Relaxed structures: Y3InN4

One point defect at a time was put into Y3InN4: In vacancy; O interstitial. The perfect cell has 32 atoms. Its lattice was held, and the atoms relaxed.

Y3InN4 (Cmmm), relaxed in PBEsol (VASP):
{"group": "Cmmm", "cell": {"a": 6.731, "b": 9.69, "c": 3.411}, "sites": [["In", "2b", 0, 0.5, 0], ["N", "4h", 0.2491, 0.5, 0.5], ["N", "4i", 0, 0.2437, 0], ["Y", "2a", 0, 0, 0], ["Y", "4f", 0.25, 0.25, 0.5]]}

A neutral In vacancy in Y3InN4 (Cmmm), 32-atom cell, spin-polarized, relaxed in PBEsol (VASP):
{"group": "Fmmm", "cell": {"a": 6.823, "b": 13.463, "c": 19.379}, "sites": [["In", "4b", 0, 0, 0.5], ["In", "8c", 0, 0.25, 0.25], ["N", "8i", 0, 0, 0.135], ["N", "8i", 0, 0, 0.3733], ["N", "16k", 0.25, 0.1261, 0.25], ["N", "16m", 0, 0.2484, 0.1232], ["N", "16o", 0.2288, 0.1327, 0.5], ["Y", "8h", 0, 0.2409, 0], ["Y", "8i", 0, 0, 0.2513], ["Y", "32p", 0.2478, 0.1239, 0.123]]}

A neutral O interstitial in Y3InN4 (Cmmm), 32-atom cell, relaxed in PBEsol (VASP):
33
Lattice="0 0 6.8226 6.7313 0 3.4113 0 9.6895 -3.4113" pbc="T T T"
Y 1.659 7.293 -1.667
N 1.611 9.614 -1.61
Y 0.009 0.004 0.048
Y 3.362 4.954 0.003
N 3.362 7.252 0.05
In 3.362 9.68 -0.04
Y 1.67 2.461 1.741
Y 5.054 2.461 1.741
Y 1.645 7.24 1.712
Y 5.08 7.24 1.712
N 1.656 4.872 1.751
N 5.068 4.872 1.751
In 3.362 9.33 3.272
N 6.73 2.383 3.442
N 3.362 2.519 3.448
Y 3.362 4.853 3.438
In 6.729 4.87 3.445
N 3.362 7.162 3.428
N 0.004 7.311 3.45
N 6.72 7.311 3.45
Y 1.654 2.453 5.114
Y 5.071 2.453 5.114
N 1.666 4.861 5.138
N 5.058 4.861 5.138
N 1.699 0.011 5.163
N 5.026 0.011 5.163
Y 5.065 7.293 5.155
N 5.114 9.614 5.212
N 3.362 2.81 6.758
Y 6.715 0.004 6.871
N 6.725 2.383 6.853
In 6.726 4.87 6.856
O 3.362 1.569 7.451
